Relaxed structures from a DFT study of Se on O's site in ZrO2 (Pca21)

They can include metastable forms and reference structures, such as a clean host or a free molecule. Learned potentials proposed many of the starting structures, and made any amorphous part.

A periodic cell (O127SeZr64, charge -1, atomic moments summing to 0.7 μB), relaxed in r2SCAN:
192
Lattice="0 10.1442 10.1948 0 10.1442 -10.1948 -10.5722 10.1442 0" pbc="T T T"
O -1.253 10.266 -9.026
O -9.088 20.063 -8.97
O -3.933 15.022 -8.94
O -6.524 15.42 -8.922
O -2.083 13.192 -8.31
O -7.201 18.105 -8.345
Zr -0.126 9.003 -7.674
Zr -2.789 11.374 -7.674
Zr -5.449 14.041 -7.659
Zr -8.083 16.403 -7.646
O -1.409 10.337 -6.398
O -4.075 15.042 -6.363
O -6.704 15.394 -6.369
O -9.238 19.992 -6.362
O -0.682 7.969 -5.833
O -3.323 12.335 -5.813
O -5.978 13.033 -5.81
O -8.604 17.352 -5.774
O -3.408 17.467 -5.825
O -5.997 18.066 -5.818
O -8.49 22.386 -5.654
O -0.689 13.204 -5.609
Zr -10.359 21.529 -5.177
Zr -2.454 8.98 -5.125
Zr -5.102 11.335 -5.114
Zr -7.761 14.036 -5.106
Zr -10.402 16.409 -5.104
Zr -5.123 16.393 -5.079
Zr -7.757 19.072 -5.072
Zr -2.486 14.038 -5.05
O -1.204 10.37 -3.858
O -1.208 5.264 -3.821
O -3.849 9.954 -3.834
O -6.485 10.335 -3.824
O -9.147 15.014 -3.817
O -3.869 15.042 -3.793
O -6.509 15.4 -3.805
O -1.21 15.427 -3.752
O -9.157 20.101 -3.828
O -3.848 20.105 -3.817
O -6.494 20.475 -3.803
O -9.124 25.175 -3.792
O -1.918 7.969 -3.289
O -4.576 12.331 -3.271
O -7.219 13.022 -3.274
O -9.859 17.403 -3.261
O -1.938 18.09 -3.285
O -9.87 22.47 -3.253
O -1.976 13.066 -3.183
O -4.578 17.406 -3.25
O -7.219 18.092 -3.239
O -7.203 23.195 -3.23
Zr -0.162 3.875 -2.562
Zr -2.775 6.262 -2.552
Zr -5.427 8.958 -2.561
Zr -0.155 8.988 -2.582
Zr -8.065 11.313 -2.575
Zr -2.79 11.319 -2.561
Zr -8.091 21.477 -2.577
Zr -5.453 14.022 -2.539
Zr -0.16 14.026 -2.544
Zr -8.092 16.382 -2.548
Zr -2.801 16.394 -2.531
Zr -5.442 19.106 -2.541
O -1.394 5.235 -1.281
O -4.047 9.949 -1.279
O -6.69 10.334 -1.267
O -1.407 10.335 -1.287
O -9.346 14.999 -1.27
O -4.077 15.011 -1.257
O -6.722 15.389 -1.254
O -9.339 20.099 -1.285
O -4.065 20.1 -1.271
O -6.707 20.484 -1.268
O -9.352 25.172 -1.26
O -1.426 15.404 -1.237
O -0.739 2.817 -0.772
O -3.329 7.256 -0.722
O -5.97 7.941 -0.747
O -0.697 7.966 -0.729
O -8.653 12.304 -0.736
O -3.342 12.322 -0.71
O -6.007 13.015 -0.72
O -0.695 13.032 -0.697
O -8.626 17.403 -0.723
O -3.354 17.374 -0.706
O -5.983 18.1 -0.71
O -0.7 18.089 -0.747
O -8.62 22.474 -0.723
O -3.35 22.473 -0.72
O -5.975 23.187 -0.703
O -8.606 27.518 -0.693
Zr -10.434 11.22 -0.183
Zr -2.477 3.886 0.014
Zr -5.118 6.228 -0.027
Zr -7.731 8.929 -0.014
Zr -2.456 8.953 0.005
Zr -5.092 11.325 -0.015
Zr -7.788 14.007 0.018
Zr -2.473 14.03 0.004
Zr -10.388 16.407 -0.033
Zr -5.133 16.387 0.005
Zr -7.761 19.112 -0.013
Zr -2.496 19.086 -0.008
Zr -10.393 21.47 -0.015
Zr -5.127 21.472 -0.003
Zr -7.771 24.177 -0.001
Zr -10.409 26.547 0.004
O -1.341 5.496 1.243
O -3.837 9.963 1.273
O -6.425 10.282 1.287
O -1.203 10.361 1.264
O -3.857 15.03 1.284
O -9.168 15.074 1.284
O -6.51 15.381 1.287
O -1.209 15.406 1.289
O -9.142 20.098 1.264
O -3.865 20.102 1.272
O -6.508 20.475 1.273
O -9.147 25.173 1.285
O -4.586 7.257 1.785
O -4.567 12.334 1.822
O -7.199 12.985 1.827
O -1.93 13.043 1.841
O -4.576 17.404 1.827
O -7.213 18.105 1.823
O -1.918 18.09 1.821
O -4.612 22.448 1.845
O -9.853 22.478 1.823
O -7.223 23.181 1.828
O -9.856 27.557 1.844
O -1.964 8.036 1.891
O -9.879 17.397 1.858
Se -10.117 12.197 2.173
Zr -2.87 6.278 2.547
Zr -2.786 11.333 2.534
Zr -0.146 14.035 2.545
Zr -2.789 16.408 2.542
Zr -5.428 19.117 2.537
Zr -8.085 21.469 2.535
Zr -0.322 4.313 2.647
Zr -5.382 8.923 2.569
Zr -0.164 8.968 2.551
Zr -7.862 11.209 2.587
Zr -5.432 14.032 2.551
Zr -8.071 16.418 2.56
O -4.027 9.972 3.824
O -1.402 10.369 3.816
O -4.053 15.033 3.828
O -6.688 15.406 3.83
O -1.412 15.415 3.826
O -9.329 20.123 3.804
O -4.042 20.119 3.808
O -6.686 20.488 3.817
O -9.349 25.169 3.828
O -6.601 10.278 3.886
O -9.314 15.093 3.874
O -1.481 5.469 3.963
O -0.661 8.034 4.437
O -3.333 12.341 4.377
O -5.963 13.022 4.37
O -0.685 13.043 4.382
O -8.616 17.444 4.377
O -3.333 17.414 4.37
O -5.966 18.109 4.37
O -8.621 22.482 4.372
Zr -2.465 8.974 5.077
Zr -5.086 11.33 5.11
Zr -7.751 14.035 5.115
Zr -2.466 14.044 5.083
Zr -5.102 16.407 5.091
Zr -7.744 19.12 5.08
Zr -10.396 21.473 5.078
Zr -10.393 16.438 5.157
O -9.136 20.1 6.339
O -1.215 10.347 6.354
O -3.84 15.035 6.373
O -6.48 15.407 6.376
O -4.569 12.335 6.93
O -1.932 13.029 6.9
O -4.557 17.403 6.924
O -7.207 18.101 6.92
O -9.86 22.448 6.938
O -9.833 17.399 6.958
Zr -0.177 8.941 7.588
Zr -2.802 11.342 7.634
Zr -5.43 14.037 7.646
Zr -8.064 16.397 7.656
O -1.431 10.28 8.859
O -4.042 15.031 8.909
O -6.694 15.395 8.922
O -9.314 20.025 8.851

A periodic cell (O127SeZr64, charge +1, atomic moments summing to 0.8 μB), relaxed in r2SCAN:
192
Lattice="0 10.1442 10.1948 0 10.1442 -10.1948 -10.5722 10.1442 0" pbc="T T T"
O -1.238 10.309 -9.007
O -3.897 15.012 -8.93
O -6.516 15.418 -8.922
O -1.945 13.136 -8.284
O -7.223 18.115 -8.341
Zr -0.146 8.969 -7.675
Zr -2.828 11.329 -7.657
Zr -5.457 14.044 -7.653
Zr -8.091 16.399 -7.65
O -1.409 10.348 -6.401
O -4.08 15.048 -6.369
O -6.716 15.395 -6.371
O -9.27 20.017 -6.375
O -3.414 17.467 -5.86
O -0.695 7.969 -5.839
O -3.336 12.331 -5.815
O -5.988 13.034 -5.816
O -8.624 17.36 -5.786
O -6.008 18.069 -5.817
O -0.69 13.192 -5.657
O -8.539 22.409 -5.727
Zr -10.382 21.527 -5.155
Zr -2.465 8.974 -5.12
Zr -5.12 11.337 -5.107
Zr -7.774 14.034 -5.108
Zr -2.497 14.03 -5.063
Zr -10.417 16.403 -5.106
Zr -5.134 16.389 -5.084
Zr -7.774 19.057 -5.063
O -1.213 10.367 -3.858
O -1.22 5.264 -3.824
O -3.86 9.956 -3.835
O -6.499 10.335 -3.823
O -9.159 15.013 -3.817
O -3.875 15.037 -3.803
O -6.519 15.402 -3.808
O -1.219 15.424 -3.784
O -9.165 20.108 -3.835
O -3.858 20.104 -3.82
O -6.503 20.47 -3.807
O -9.129 25.188 -3.796
O -1.927 7.971 -3.291
O -4.591 12.332 -3.269
O -7.232 13.023 -3.275
O -9.868 17.406 -3.263
O -4.581 17.409 -3.267
O -1.935 18.077 -3.311
O -9.867 22.48 -3.274
O -7.208 23.184 -3.255
O -1.975 13.059 -3.215
O -7.229 18.093 -3.24
Zr -0.168 3.88 -2.567
Zr -2.791 6.267 -2.565
Zr -5.439 8.958 -2.562
Zr -0.161 8.993 -2.587
Zr -8.071 11.31 -2.583
Zr -2.804 11.326 -2.564
Zr -0.164 14.031 -2.553
Zr -8.102 16.382 -2.551
Zr -8.094 21.472 -2.573
Zr -5.465 14.025 -2.54
Zr -2.814 16.392 -2.541
Zr -5.446 19.104 -2.542
O -1.409 5.246 -1.282
O -4.059 9.95 -1.28
O -6.702 10.333 -1.263
O -1.421 10.338 -1.296
O -9.361 15.014 -1.264
O -4.087 15.019 -1.264
O -6.734 15.392 -1.256
O -1.433 15.406 -1.256
O -9.347 20.101 -1.289
O -4.07 20.106 -1.272
O -6.709 20.487 -1.272
O -9.356 25.169 -1.266
O -0.752 2.836 -0.77
O -3.339 7.252 -0.721
O -5.985 7.936 -0.746
O -0.711 7.977 -0.728
O -8.678 12.307 -0.743
O -3.363 12.327 -0.714
O -6.032 13.021 -0.708
O -0.709 13.032 -0.714
O -8.643 17.406 -0.714
O -3.367 17.386 -0.718
O -5.996 18.099 -0.713
O -0.711 18.096 -0.747
O -8.629 22.474 -0.73
O -3.345 22.475 -0.713
O -5.981 23.181 -0.715
O -8.613 27.516 -0.692
Zr -10.442 11.213 -0.239
Zr -2.488 3.897 -0.025
Zr -5.129 6.227 -0.04
Zr -7.745 8.927 -0.013
Zr -2.482 8.973 -0.014
Zr -5.113 11.326 -0.016
Zr -7.804 14.01 0.003
Zr -2.486 14.034 -0.003
Zr -10.401 16.441 -0.047
Zr -5.146 16.383 0.004
Zr -7.763 19.122 -0.021
Zr -2.502 19.079 -0.012
Zr -10.406 21.477 -0.019
Zr -5.13 21.475 -0.008
Zr -7.775 24.171 -0.001
Zr -10.416 26.541 -0.009
O -1.338 5.428 1.235
O -9.113 9.957 1.22
O -3.853 9.963 1.272
O -6.448 10.289 1.297
O -1.216 10.352 1.254
O -3.875 15.027 1.278
O -9.193 15.066 1.295
O -6.535 15.368 1.287
O -1.223 15.411 1.279
O -9.152 20.093 1.263
O -3.869 20.096 1.273
O -6.508 20.479 1.272
O -9.152 25.172 1.281
O -4.609 7.257 1.776
O -4.614 12.333 1.828
O -7.325 12.967 1.838
O -1.948 13.042 1.831
O -4.592 17.401 1.821
O -7.232 18.109 1.82
O -1.936 18.104 1.819
O -9.862 22.48 1.818
O -4.563 22.478 1.833
O -7.215 23.173 1.823
O -9.864 27.556 1.83
O -1.975 8.024 1.872
O -9.912 17.38 1.869
Se -10.205 12.249 2.099
Zr -2.903 6.326 2.522
Zr -0.169 8.986 2.537
Zr -2.806 11.339 2.53
Zr -0.161 14.037 2.539
Zr -2.809 16.402 2.537
Zr -5.443 19.11 2.536
Zr -8.095 21.472 2.535
Zr -0.279 4.388 2.648
Zr -5.403 8.928 2.57
Zr -7.905 11.16 2.604
Zr -5.464 14.029 2.556
Zr -8.076 16.435 2.562
O -4.052 9.977 3.825
O -1.42 10.36 3.802
O -4.083 15.033 3.815
O -6.726 15.396 3.833
O -1.431 15.414 3.821
O -9.349 20.12 3.8
O -4.051 20.118 3.806
O -6.697 20.488 3.817
O -9.363 25.171 3.825
O -1.502 5.432 3.9
O -6.63 10.277 3.88
O -9.359 15.122 3.888
O -0.684 8.022 4.422
O -3.349 12.341 4.373
O -5.988 13.018 4.366
O -0.701 13.043 4.377
O -8.631 17.444 4.387
O -3.347 17.413 4.368
O -5.986 18.102 4.357
O -8.633 22.479 4.373
Zr -2.486 8.985 5.067
Zr -5.102 11.334 5.112
Zr -7.767 14.027 5.122
Zr -2.481 14.044 5.08
Zr -5.12 16.407 5.089
Zr -7.754 19.126 5.081
Zr -10.411 21.478 5.074
Zr -10.408 16.485 5.191
O -1.235 10.345 6.344
O -9.152 20.101 6.333
O -3.854 15.035 6.366
O -6.49 15.403 6.376
O -4.575 12.333 6.928
O -1.941 13.033 6.902
O -4.569 17.402 6.923
O -7.215 18.102 6.917
O -9.879 22.441 6.947
O -9.839 17.403 6.967
Zr -0.194 8.945 7.579
Zr -2.815 11.344 7.623
Zr -5.441 14.035 7.639
Zr -8.06 16.396 7.66
O -9.319 20.014 8.838
O -1.44 10.282 8.851
O -4.043 15.018 8.909
O -6.695 15.39 8.92

A periodic cell (O127SeZr64, charge +3, atomic moments summing to 0.8 μB), relaxed in r2SCAN:
192
Lattice="0 10.1442 10.1948 0 10.1442 -10.1948 -10.5722 10.1442 0" pbc="T T T"
O -1.241 10.373 -8.96
O -3.864 14.987 -8.928
O -6.503 15.426 -8.917
O -7.248 18.15 -8.331
O -1.702 12.931 -8.219
Se -0.101 12.02 -8.15
Zr -0.161 8.919 -7.6
Zr -2.968 11.208 -7.574
Zr -5.455 14.052 -7.65
Zr -8.078 16.405 -7.65
O -4.052 15.035 -6.372
O -6.701 15.407 -6.376
O -9.298 20.071 -6.366
O -1.468 10.309 -6.346
O -3.392 17.449 -5.86
O -8.649 22.504 -5.887
O -0.7 7.951 -5.831
O -3.359 12.33 -5.809
O -5.988 13.039 -5.826
O -8.638 17.384 -5.811
O -6.002 18.077 -5.812
O -0.674 13.185 -5.731
Zr -2.491 8.947 -5.064
Zr -5.149 11.353 -5.068
Zr -7.766 14.043 -5.113
Zr -2.488 14.029 -5.064
Zr -10.409 16.384 -5.098
Zr -5.123 16.393 -5.09
Zr -7.77 19.056 -5.059
Zr -10.409 21.506 -5.113
O -1.225 5.272 -3.826
O -3.86 9.967 -3.814
O -6.498 10.329 -3.807
O -1.206 10.351 -3.824
O -9.161 15.007 -3.814
O -3.869 15.028 -3.811
O -6.517 15.407 -3.813
O -1.217 15.412 -3.8
O -9.155 20.124 -3.834
O -3.861 20.098 -3.818
O -6.499 20.469 -3.809
O -9.121 25.196 -3.781
O -1.921 7.967 -3.27
O -4.587 12.339 -3.255
O -7.222 13.02 -3.293
O -1.945 13.038 -3.258
O -9.859 17.41 -3.274
O -4.574 17.405 -3.272
O -1.926 18.071 -3.311
O -9.843 22.498 -3.309
O -7.199 23.164 -3.292
O -7.229 18.099 -3.239
Zr -0.166 3.895 -2.573
Zr -2.802 6.271 -2.574
Zr -0.149 8.982 -2.562
Zr -8.049 11.31 -2.597
Zr -2.808 16.381 -2.556
Zr -8.082 21.469 -2.558
Zr -5.44 8.96 -2.541
Zr -2.799 11.331 -2.543
Zr -5.459 14.038 -2.539
Zr -0.149 14.038 -2.549
Zr -8.103 16.391 -2.546
Zr -5.443 19.101 -2.545
O -1.417 5.269 -1.289
O -4.06 9.954 -1.266
O -1.416 10.335 -1.278
O -9.364 15.026 -1.254
O -4.077 15.031 -1.269
O -6.724 15.405 -1.263
O -1.423 15.412 -1.266
O -9.342 20.108 -1.283
O -4.06 20.11 -1.271
O -6.697 20.489 -1.27
O -9.346 25.175 -1.257
O -6.705 10.345 -1.248
O -0.758 2.881 -0.757
O -8.676 12.331 -0.765
O -3.352 7.255 -0.722
O -6.008 7.954 -0.718
O -0.705 7.966 -0.718
O -3.357 12.337 -0.712
O -6.027 13.031 -0.712
O -0.706 13.031 -0.73
O -8.648 17.402 -0.7
O -3.368 17.395 -0.731
O -5.993 18.103 -0.709
O -0.717 18.109 -0.741
O -8.629 22.485 -0.738
O -3.337 22.48 -0.715
O -5.983 23.175 -0.724
O -8.605 27.531 -0.676
Zr -10.407 11.257 -0.374
Zr -2.509 3.934 -0.088
Zr -5.127 6.245 -0.033
Zr -7.749 8.957 0.017
Zr -2.48 8.975 -0.008
Zr -5.113 11.332 -0.009
Zr -7.786 14.029 -0.012
Zr -2.476 14.04 -0.003
Zr -10.41 16.431 -0.021
Zr -5.148 16.384 0.003
Zr -7.767 19.127 -0.027
Zr -2.511 19.051 -0.042
Zr -10.407 21.482 -0.007
Zr -5.127 21.473 -0.014
Zr -7.772 24.173 0.009
Zr -10.405 26.548 -0.018
O -1.317 5.306 1.261
O -3.849 9.959 1.282
O -9.154 10.213 1.251
O -6.45 10.308 1.31
O -1.213 10.345 1.266
O -9.19 15.007 1.328
O -3.87 15.028 1.274
O -6.536 15.382 1.284
O -1.216 15.432 1.28
O -9.153 20.088 1.27
O -3.899 20.052 1.276
O -6.512 20.493 1.278
O -9.147 25.195 1.287
O -4.609 7.244 1.791
O -1.95 7.988 1.848
O -4.612 12.338 1.83
O -7.348 12.988 1.808
O -1.937 13.045 1.827
O -4.594 17.39 1.826
O -7.243 18.115 1.814
O -1.942 18.14 1.816
O -9.849 22.492 1.815
O -4.498 22.505 1.818
O -7.195 23.174 1.827
O -9.845 27.609 1.801
O -9.915 17.34 1.886
Zr -2.881 6.315 2.52
Zr -0.161 8.98 2.542
Zr -2.802 11.343 2.533
Zr -5.462 14.033 2.547
Zr -0.161 14.042 2.54
Zr -2.813 16.402 2.537
Zr -5.484 19.082 2.535
Zr -8.099 21.474 2.545
Zr -5.405 8.934 2.566
Zr -8.063 16.441 2.568
Zr -0.186 4.373 2.714
Zr -7.885 11.243 2.653
O -4.057 9.975 3.828
O -1.423 10.356 3.803
O -4.084 15.029 3.81
O -6.72 15.39 3.837
O -1.428 15.415 3.819
O -9.357 20.128 3.804
O -4.109 20.094 3.84
O -6.714 20.489 3.831
O -9.349 25.181 3.822
O -1.45 5.429 3.876
O -6.643 10.283 3.88
O -9.321 15.153 3.925
O -6.032 12.983 4.329
O -6.004 18.085 4.348
O -0.683 8.029 4.426
O -3.354 12.343 4.375
O -0.698 13.05 4.386
O -3.346 17.406 4.371
O -8.634 17.46 4.381
O -8.638 22.485 4.394
Zr -2.49 8.985 5.068
Zr -5.1 11.332 5.113
Zr -7.764 14.04 5.127
Zr -2.482 14.043 5.079
Zr -5.122 16.403 5.088
Zr -7.758 19.127 5.089
Zr -10.419 21.478 5.078
Zr -10.399 16.513 5.208
O -1.243 10.345 6.344
O -9.156 20.104 6.336
O -3.861 15.036 6.364
O -6.488 15.401 6.378
O -4.573 12.338 6.922
O -1.941 13.045 6.914
O -4.566 17.416 6.917
O -7.207 18.102 6.922
O -9.833 17.404 6.984
O -9.901 22.412 7.009
Zr -0.195 8.943 7.572
Zr -2.82 11.346 7.612
Zr -5.446 14.032 7.635
Zr -8.047 16.405 7.676
O -1.434 10.288 8.85
O -9.288 19.985 8.839
O -4.039 15.019 8.905
O -6.685 15.391 8.928

A periodic cell (O63SeZr32, charge +2), relaxed in r2SCAN:
96
Lattice="10.5722 0 0 5.2861 -10.1442 0 5.2861 0 -10.1948" pbc="T T T"
Zr 13.35 -6.295 -10.186
Zr 8.08 -1.202 -10.181
O 19.846 -10.021 -9.018
O 14.674 -9.986 -8.885
O 11.982 -5.254 -8.878
O 17.254 -5.315 -8.89
O 14.626 -4.918 -8.891
O 9.216 -4.795 -8.938
O 11.941 -0.285 -8.91
O 6.703 -0.055 -8.941
O 16.624 -7.954 -8.373
O 13.817 -7.325 -8.354
O 5.941 -2.853 -8.394
O 13.88 -2.185 -8.37
O 11.181 -3.03 -8.259
O 8.571 -2.121 -8.282
O 8.861 -7.342 -8.207
Se 10.603 -8.032 -8.117
Zr 7.643 -3.837 -7.657
Zr 5.097 -1.155 -7.657
Zr 13.218 -9.09 -7.556
Zr 18.222 -9.089 -7.623
Zr 15.668 -6.268 -7.627
Zr 13.104 -3.863 -7.611
Zr 10.414 -1.265 -7.618
Zr 10.375 -5.693 -7.491
O 9.134 -9.957 -6.371
O 6.465 -5.26 -6.361
O 6.539 -0.227 -6.375
O 11.788 -0.191 -6.369
O 14.486 -10.007 -6.335
O 11.826 -5.145 -6.253
O 14.423 -4.91 -6.341
O 9.069 -4.712 -6.289
O 4.562 -2.2 -5.859
O 7.22 -7.964 -5.819
O 12.536 -7.984 -5.814
O 15.133 -7.298 -5.831
O 7.166 -2.885 -5.807
O 12.501 -2.832 -5.795
O 9.898 -7.067 -5.654
O 9.879 -2.15 -5.723
Zr 16.024 -8.963 -5.06
Zr 10.726 -8.897 -5.138
Zr 8.072 -6.26 -5.067
Zr 13.367 -6.264 -5.056
Zr 5.423 -3.885 -5.071
Zr 8.048 -1.221 -5.071
Zr 13.397 -1.183 -5.075
Zr 10.74 -3.805 -4.954
O 14.601 -9.96 -3.837
O 9.357 -9.933 -3.823
O 6.692 -5.275 -3.797
O 12.005 -5.256 -3.759
O 9.338 -4.874 -3.766
O 14.636 -4.9 -3.796
O 6.675 -0.184 -3.83
O 11.985 -0.198 -3.837
O 11.27 -7.949 -3.278
O 13.921 -7.274 -3.274
O 3.363 -2.195 -3.264
O 8.621 -2.223 -3.265
O 5.971 -8.009 -3.222
O 8.595 -7.256 -3.23
O 5.987 -2.888 -3.245
O 11.304 -2.898 -3.187
Zr 7.791 -8.989 -2.557
Zr 13.012 -8.962 -2.586
Zr 5.119 -1.173 -2.558
Zr 10.374 -1.205 -2.6
Zr 5.12 -6.279 -2.541
Zr 10.384 -6.268 -2.544
Zr 7.75 -3.924 -2.528
Zr 13.078 -3.89 -2.513
O 14.414 -10.008 -1.354
O 3.868 -4.917 -1.264
O 1.251 -0.307 -1.329
O 6.502 -0.199 -1.273
O 9.145 -9.969 -1.25
O 6.49 -5.299 -1.244
O 11.791 -5.293 -1.247
O 9.13 -4.907 -1.237
O 7.159 -7.991 -0.718
O 12.495 -7.974 -0.704
O 4.504 -7.304 -0.746
O 9.834 -7.294 -0.707
O 7.189 -2.925 -0.687
O 4.563 -2.197 -0.694
O 9.84 -2.211 -0.742
O 1.952 -2.94 -0.646
Zr 5.397 -9.081 -0.262
Zr 13.33 -6.237 -0.051
Zr 10.724 -8.988 -0.009
Zr 5.44 -3.896 -0.025
Zr 10.698 -3.908 -0.015
Zr 8.066 -1.212 -0.034

A periodic cell (O63SeZr32, charge +2), relaxed in r2SCAN:
96
Lattice="10.5722 0 0 5.2861 -10.1442 0 5.2861 0 -10.1948" pbc="T T T"
O 9.241 -4.714 -8.954
O 6.771 -0.239 -9.009
O 14.78 -10.039 -8.91
O 11.907 -5.291 -8.905
O 17.192 -5.255 -8.942
O 14.568 -4.88 -8.918
O 12.186 -0.091 -8.948
O 9.636 -9.456 -8.764
O 11.323 -2.871 -8.458
O 13.813 -7.334 -8.375
O 5.948 -2.889 -8.377
O 13.955 -2.057 -8.4
O 16.516 -7.945 -8.347
O 8.626 -2.134 -8.277
O 8.508 -7.046 -8.247
Se 10.873 -8.271 -8.029
Zr 13.273 -9.169 -7.652
Zr 13.062 -3.853 -7.67
Zr 7.667 -3.833 -7.672
Zr 18.273 -8.85 -7.583
Zr 15.649 -6.241 -7.642
Zr 10.234 -5.872 -7.577
Zr 10.493 -1.253 -7.594
Zr 5.18 -1.212 -7.604
O 9.158 -9.944 -6.378
O 6.47 -5.261 -6.387
O 11.773 -5.174 -6.367
O 14.396 -4.885 -6.374
O 6.611 -0.288 -6.361
O 11.799 -0.132 -6.393
O 14.51 -9.997 -6.306
O 9.099 -4.74 -6.33
O 12.545 -7.978 -5.87
O 12.486 -2.812 -5.906
O 4.588 -2.197 -5.857
O 15.154 -7.261 -5.812
O 7.197 -2.912 -5.797
O 9.899 -2.175 -5.771
O 7.208 -7.953 -5.732
O 9.866 -7.109 -5.666
Zr 10.767 -8.919 -5.15
Zr 16.008 -8.963 -5.052
Zr 13.36 -6.274 -5.11
Zr 8.079 -6.24 -5.077
Zr 5.425 -3.908 -5.091
Zr 8.088 -1.235 -5.068
Zr 13.388 -1.158 -5.131
Zr 10.755 -3.861 -5.031
O 9.372 -9.943 -3.852
O 11.999 -0.203 -3.875
O 14.625 -9.981 -3.784
O 6.673 -5.297 -3.822
O 12.007 -5.259 -3.823
O 9.342 -4.875 -3.805
O 14.626 -4.903 -3.823
O 6.701 -0.184 -3.835
O 11.293 -7.962 -3.294
O 13.927 -7.291 -3.299
O 6.003 -2.904 -3.281
O 11.313 -2.903 -3.251
O 3.363 -2.197 -3.314
O 8.604 -7.234 -3.226
O 8.636 -2.225 -3.249
O 5.959 -8.05 -3.144
Zr 7.839 -9.001 -2.612
Zr 13.042 -8.976 -2.564
Zr 5.104 -6.281 -2.563
Zr 10.408 -6.276 -2.561
Zr 7.761 -3.945 -2.579
Zr 5.132 -1.187 -2.595
Zr 10.407 -1.233 -2.584
Zr 13.087 -3.9 -2.549
O 1.307 -0.292 -1.387
O 9.184 -9.962 -1.275
O 6.52 -5.309 -1.281
O 11.798 -5.278 -1.292
O 3.873 -4.928 -1.282
O 9.153 -4.893 -1.27
O 6.515 -0.223 -1.288
O 14.442 -9.992 -1.233
O 7.217 -2.937 -0.755
O 4.592 -2.232 -0.775
O 7.259 -7.994 -0.743
O 12.514 -7.953 -0.735
O 4.561 -7.276 -0.714
O 9.875 -7.261 -0.702
O 1.955 -2.937 -0.687
O 9.875 -2.183 -0.718
Zr 5.533 -9.01 -0.339
Zr 5.443 -3.926 -0.073
Zr 8.04 -1.283 -0.071
Zr 10.779 -8.969 -0.017
Zr 8.088 -6.275 -0.011
Zr 13.33 -6.247 -0.001
Zr 10.716 -3.924 -0.043
Zr 2.857 -1.243 -0.031
